Relaxed structures: HfNbC2

In HfNbC2, every Hf atom was replaced by Ti, Zr or Ta. Each began in the structure of HfNbC2, and the atoms and the lattice relaxed within its symmetry.

TaNbC2 (R-3m), held on the lattice of HfNbC2, relaxed in PBE (GPAW):
{"group": "R-3m", "cell": {"a": 3.222, "c": 15.843}, "sites": [["C", "6c", 0, 0, 0.2487], ["Nb", "3a", 0, 0, 0], ["Ta", "3b", 0, 0, 0.5]]}
